Relaxed structures from a DFT study of Se on Ge's site in GeSi (F-43m); ordered model

They can include metastable forms, forms that only their symmetry keeps from distorting, and reference structures, such as a clean host or a free molecule. Many lattices were held, and may come from another functional.

A supercell with the defect (31 Ge, 1 Se and 32 Si atoms, charge +2), relaxed in r2SCAN:
64
Lattice="0 11.1066 0 -11.1066 0 0 0 0 11.1066" pbc="T T T"
Se 0 -0.001 0
Ge -2.791 2.79 0.033
Ge -5.553 5.552 0
Ge 0 5.552 0
Ge -8.315 8.315 0.033
Ge -5.553 11.105 0
Si -4.182 1.388 1.389
Si -6.94 4.165 1.4
Si -1.389 4.181 1.389
Si -9.717 6.923 1.389
Si -4.166 6.939 1.4
Si -6.924 9.716 1.389
Si -9.647 1.458 1.46
Si -1.459 9.646 1.459
Ge -2.791 0.032 2.791
Ge -5.553 2.781 2.782
Ge -0.033 2.79 2.791
Ge -8.325 5.553 2.782
Ge -2.781 5.552 2.782
Ge -11.073 8.315 2.791
Ge -5.553 8.324 2.782
Ge -8.315 11.072 2.791
Si -6.94 1.399 4.167
Si -1.389 1.388 4.182
Si -9.706 4.165 4.167
Si -4.168 4.167 4.168
Si -6.938 6.937 4.168
Si -1.4 6.939 4.167
Si -9.717 9.716 4.183
Si -4.166 9.705 4.167
Ge -5.553 -0.001 5.553
Ge -8.325 2.78 5.554
Ge -2.781 2.78 5.553
Ge -5.553 5.552 5.553
Ge 0 5.552 5.553
Ge -8.325 8.324 5.553
Ge -2.782 8.324 5.554
Ge 0 11.105 5.553
Si -9.717 1.388 6.924
Si -4.166 1.399 6.94
Si -6.938 4.167 6.939
Si -1.4 4.165 6.94
Si -9.706 6.939 6.94
Si -4.168 6.937 6.939
Si -6.94 9.705 6.94
Si -1.389 9.716 6.924
Ge -8.315 0.032 8.316
Ge -11.073 2.79 8.316
Ge -5.553 2.78 8.325
Ge -8.325 5.552 8.325
Ge -2.781 5.553 8.325
Ge -5.553 8.324 8.325
Ge -0.033 8.315 8.316
Ge -2.791 11.072 8.316
Si -1.459 1.458 9.647
Si -9.647 9.646 9.647
Si -6.924 1.388 9.718
Si -9.717 4.181 9.717
Si -4.166 4.165 9.707
Si -6.94 6.939 9.707
Si -1.389 6.923 9.717
Si -4.182 9.716 9.717
Ge -8.315 2.79 11.074
Ge -2.791 8.315 11.074

A supercell with the defect (107 Ge, 1 Se and 108 Si atoms, charge +2), relaxed in r2SCAN:
216
Lattice="0 16.6599 0 -16.6599 0 0 0 0 16.6599" pbc="T T T"
Ge -11.09 0 0
Ge -5.569 0 0
Se 0 0 0
Ge -8.33 2.78 0
Ge -2.792 2.793 0.034
Ge -5.553 5.553 0.004
Ge 0 5.57 0
Ge -13.88 8.33 0
Ge -8.33 8.33 0
Ge -2.779 8.33 0
Ge -11.106 11.107 0.004
Ge 0 11.091 0
Ge -13.867 13.868 0.034
Ge -8.33 13.881 0
Si -9.712 1.391 1.391
Si -4.19 1.389 1.389
Si -12.491 4.168 1.402
Si -6.945 4.167 1.389
Si -1.389 4.19 1.389
Si -15.269 6.948 1.391
Si -9.719 6.941 1.391
Si -4.168 6.944 1.389
Si -12.493 9.715 1.389
Si -6.941 9.719 1.391
Si -1.391 9.711 1.391
Si -15.271 12.469 1.389
Si -9.716 12.492 1.389
Si -4.169 12.491 1.402
Si -12.47 15.271 1.389
Si -6.949 15.269 1.391
Si -15.199 1.461 1.461
Si -1.461 15.199 1.461
Ge -8.33 0 2.779
Ge -2.792 0.034 2.792
Ge -11.1 2.778 2.777
Ge -5.562 2.785 2.784
Ge -0.034 2.793 2.792
Ge -13.882 5.56 2.777
Ge -8.33 5.556 2.778
Ge -2.784 5.562 2.784
Ge -11.104 8.33 2.778
Ge -5.555 8.33 2.778
Ge 0 8.33 2.779
Ge -13.875 11.098 2.784
Ge -8.33 11.105 2.778
Ge -2.777 11.1 2.777
Ge -16.626 13.868 2.792
Ge -11.097 13.875 2.784
Ge -5.56 13.883 2.777
Ge -13.867 16.626 2.792
Si -12.491 1.401 4.169
Si -6.945 1.388 4.168
Si -1.389 1.389 4.19
Si -15.259 4.168 4.169
Si -9.716 4.168 4.168
Si -4.169 4.168 4.169
Si -12.492 6.944 4.168
Si -6.943 6.942 4.167
Si -1.389 6.944 4.168
Si -15.272 9.715 4.168
Si -9.717 9.717 4.167
Si -4.168 9.716 4.168
Si -12.492 12.491 4.169
Si -6.944 12.491 4.168
Si -1.402 12.491 4.169
Si -15.271 15.271 4.19
Si -9.716 15.271 4.168
Si -4.169 15.258 4.169
Ge -5.553 0.004 5.553
Ge 0 0 5.569
Ge -13.882 2.778 5.56
Ge -8.33 2.778 5.555
Ge -2.784 2.785 5.562
Ge -11.105 5.555 5.554
Ge -5.555 5.556 5.555
Ge -0.004 5.553 5.553
Ge -13.882 8.33 5.555
Ge -8.33 8.33 5.554
Ge -2.778 8.33 5.555
Ge -16.656 11.107 5.553
Ge -11.104 11.104 5.555
Ge -5.554 11.105 5.554
Ge -13.875 13.875 5.562
Ge -8.33 13.882 5.555
Ge -2.777 13.883 5.56
Ge -11.106 16.656 5.553
Si -15.269 1.391 6.949
Si -9.719 1.39 6.941
Si -4.168 1.388 6.945
Si -12.492 4.168 6.944
Si -6.943 4.166 6.943
Si -1.389 4.167 6.945
Si -15.27 6.941 6.941
Si -9.718 6.942 6.943
Si -4.167 6.942 6.943
Si -12.494 9.717 6.943
Si -6.943 9.717 6.943
Si -1.391 9.719 6.941
Si -15.272 12.492 6.945
Si -9.717 12.493 6.943
Si -4.168 12.491 6.944
Si -12.493 15.271 6.945
Si -6.941 15.269 6.941
Si -1.391 15.269 6.949
Ge -13.88 0 8.33
Ge -8.33 0 8.33
Ge -2.779 0 8.33
Ge -11.104 2.778 8.33
Ge -5.555 2.778 8.33
Ge 0 2.78 8.33
Ge -13.882 5.556 8.33
Ge -8.33 5.555 8.33
Ge -2.778 5.556 8.33
Ge -11.105 8.33 8.33
Ge -5.554 8.33 8.33
Ge 0 8.33 8.33
Ge -13.882 11.105 8.33
Ge -8.33 11.106 8.33
Ge -2.778 11.105 8.33
Ge -11.104 13.882 8.33
Ge -5.555 13.882 8.33
Ge 0 13.881 8.33
Si -12.493 1.388 9.716
Si -6.941 1.39 9.719
Si -1.391 1.391 9.712
Si -15.272 4.167 9.716
Si -9.717 4.166 9.717
Si -4.168 4.168 9.716
Si -12.494 6.942 9.717
Si -6.943 6.942 9.718
Si -1.391 6.941 9.719
Si -15.27 9.719 9.719
Si -9.718 9.717 9.718
Si -4.167 9.717 9.717
Si -12.492 12.491 9.716
Si -6.943 12.493 9.717
Si -1.389 12.492 9.716
Si -15.269 15.269 9.712
Si -9.719 15.269 9.719
Si -4.168 15.271 9.716
Ge -11.106 0.004 11.107
Ge 0 0 11.09
Ge -13.875 2.785 11.097
Ge -8.33 2.778 11.104
Ge -2.777 2.778 11.1
Ge -16.656 5.553 11.107
Ge -11.104 5.556 11.104
Ge -5.554 5.555 11.105
Ge -13.882 8.33 11.104
Ge -8.33 8.33 11.105
Ge -2.778 8.33 11.104
Ge -11.105 11.105 11.105
Ge -5.555 11.104 11.104
Ge -0.004 11.107 11.107
Ge -13.882 13.883 11.1
Ge -8.33 13.882 11.104
Ge -2.784 13.875 11.097
Ge -5.553 16.656 11.107
Si -15.271 1.389 12.47
Si -9.716 1.388 12.493
Si -4.169 1.401 12.491
Si -12.492 4.168 12.492
Si -6.944 4.168 12.492
Si -1.402 4.168 12.491
Si -15.272 6.944 12.493
Si -9.717 6.942 12.494
Si -4.168 6.944 12.492
Si -12.492 9.716 12.492
Si -6.943 9.717 12.494
Si -1.389 9.715 12.493
Si -15.259 12.491 12.491
Si -9.716 12.491 12.492
Si -4.169 12.491 12.492
Si -12.491 15.258 12.491
Si -6.945 15.271 12.493
Si -1.389 15.271 12.47
Ge -13.867 0.034 13.867
Ge -8.33 0 13.88
Ge -16.626 2.793 13.867
Ge -11.097 2.785 13.875
Ge -5.56 2.778 13.882
Ge -13.875 5.562 13.875
Ge -8.33 5.556 13.882
Ge -2.777 5.56 13.882
Ge -11.104 8.33 13.882
Ge -5.555 8.33 13.882
Ge 0 8.33 13.88
Ge -13.882 11.1 13.882
Ge -8.33 11.105 13.882
Ge -2.784 11.098 13.875
Ge -11.1 13.883 13.882
Ge -5.562 13.875 13.875
Ge -0.034 13.868 13.867
Ge -2.792 16.626 13.867
Si -1.461 1.461 15.199
Si -15.199 15.199 15.199
Si -12.47 1.389 15.271
Si -6.949 1.391 15.269
Si -15.271 4.19 15.271
Si -9.716 4.167 15.272
Si -4.169 4.168 15.259
Si -12.493 6.944 15.272
Si -6.941 6.941 15.27
Si -1.391 6.948 15.269
Si -15.269 9.711 15.269
Si -9.719 9.719 15.27
Si -4.168 9.715 15.272
Si -12.491 12.491 15.259
Si -6.945 12.492 15.272
Si -1.389 12.469 15.271
Si -9.712 15.269 15.269
Si -4.19 15.271 15.271
Ge -13.867 2.793 16.626
Ge -2.792 13.868 16.626
Ge -11.106 5.553 16.656
Ge -5.553 11.107 16.656

A supercell with the defect (31 Ge, 1 Se and 32 Si atoms, charge +2), relaxed in HSE06 with r2SCAN's correction to the forces for the k-mesh:
64
Lattice="0 11.0927 0 -11.0927 0 0 0 0 11.0927" pbc="T T T"
Ge -5.545 0.001 -0.001
Ge -2.787 2.788 0.034
Ge -5.545 5.547 0
Ge 0.001 5.548 -0.001
Ge -8.305 8.306 0.034
Si -4.179 1.387 1.389
Si -6.933 4.16 1.399
Si -1.388 4.177 1.389
Si -9.706 6.914 1.389
Si -4.161 6.932 1.398
Si -6.915 9.704 1.389
Si -9.64 1.453 1.455
Si -1.453 9.64 1.453
Ge -2.786 0.035 2.786
Ge -5.546 2.78 2.778
Ge -0.034 2.788 2.787
Ge -8.313 5.547 2.778
Ge -2.778 5.548 2.778
Ge -11.058 8.307 2.786
Ge -5.545 8.315 2.778
Ge -8.304 11.059 2.787
Si -6.933 1.397 4.162
Si -1.389 1.387 4.179
Si -9.696 4.16 4.162
Si -4.164 4.162 4.164
Si -6.93 6.929 4.164
Si -1.398 6.932 4.161
Si -9.705 9.704 4.179
Si -4.161 9.694 4.161
Ge -5.545 0 5.545
Ge 0.001 0.001 5.545
Ge -8.314 2.779 5.546
Ge -2.778 2.779 5.546
Ge -5.546 5.547 5.546
Ge 0 5.548 5.545
Ge -8.313 8.314 5.546
Ge -2.778 8.315 5.545
Si -9.706 1.387 6.917
Si -4.162 1.397 6.933
Si -6.931 4.162 6.931
Si -1.399 4.16 6.933
Si -9.696 6.931 6.933
Si -4.164 6.929 6.93
Si -6.933 9.694 6.933
Si -1.389 9.704 6.915
Ge -8.305 0.034 8.305
Ge -11.058 2.788 8.305
Ge -5.546 2.779 8.314
Ge -8.314 5.547 8.314
Ge -2.778 5.547 8.313
Ge -5.546 8.314 8.313
Ge -0.034 8.306 8.305
Ge -2.787 11.059 8.304
Si -1.455 1.453 9.64
Si -9.64 9.638 9.64
Si -6.917 1.387 9.706
Si -9.706 4.176 9.706
Si -4.162 4.16 9.696
Si -6.933 6.931 9.696
Si -1.389 6.914 9.706
Si -4.179 9.704 9.705
Se -11.09 0.004 11.09
Ge -8.305 2.788 11.058
Ge -2.786 8.307 11.058

A supercell with the defect (31 Ge, 1 Se and 32 Si atoms, charge +2), relaxed in PBEsol with r2SCAN's correction to the forces for the k-mesh:
64
Lattice="0 11.1205 0 -11.1205 0 0 0 0 11.1205" pbc="T T T"
Ge -5.56 0 0
Se 0 0.002 0
Ge -2.793 2.794 0.034
Ge -5.56 5.561 -0.001
Ge 0 5.561 0
Ge -8.326 8.327 0.034
Si -4.19 1.39 1.392
Si -6.951 4.17 1.403
Si -1.392 4.188 1.392
Si -9.73 6.931 1.392
Si -4.171 6.949 1.403
Si -6.932 9.728 1.392
Si -9.663 1.457 1.458
Si -1.457 9.664 1.457
Ge -2.793 0.035 2.793
Ge -5.559 2.786 2.785
Ge -0.034 2.794 2.793
Ge -8.335 5.561 2.785
Ge -2.785 5.561 2.785
Ge -11.085 8.328 2.793
Ge -5.56 8.335 2.785
Ge -8.326 11.086 2.793
Si -6.951 1.402 4.171
Si -1.392 1.39 4.19
Si -9.719 4.17 4.171
Si -4.174 4.173 4.174
Si -6.948 6.946 4.174
Si -1.403 6.949 4.171
Si -9.73 9.729 4.19
Si -4.171 9.718 4.171
Ge -5.56 0.001 5.56
Ge 0 0 5.56
Ge -8.335 2.786 5.559
Ge -2.785 2.786 5.559
Ge -11.119 5.561 5.56
Ge -5.56 5.561 5.56
Ge -8.335 8.335 5.559
Ge -2.785 8.335 5.56
Si -9.73 1.391 6.932
Si -6.948 4.173 6.948
Si -4.174 6.946 6.948
Si -1.392 9.728 6.932
Si -4.171 1.402 6.951
Si -1.403 4.17 6.951
Si -9.719 6.95 6.951
Si -6.951 9.718 6.951
Ge -8.326 0.036 8.326
Ge -11.085 2.795 8.326
Ge -5.559 2.786 8.335
Ge -8.334 5.561 8.334
Ge -2.785 5.561 8.334
Ge -5.56 8.335 8.334
Ge -0.034 8.327 8.326
Ge -2.793 11.086 8.326
Si -6.932 1.391 9.73
Si -1.458 1.457 9.663
Si -9.73 4.189 9.73
Si -4.171 4.17 9.719
Si -6.951 6.95 9.719
Si -1.392 6.931 9.73
Si -9.664 9.663 9.664
Si -4.19 9.729 9.73
Ge -8.326 2.795 11.085
Ge -2.793 8.328 11.085
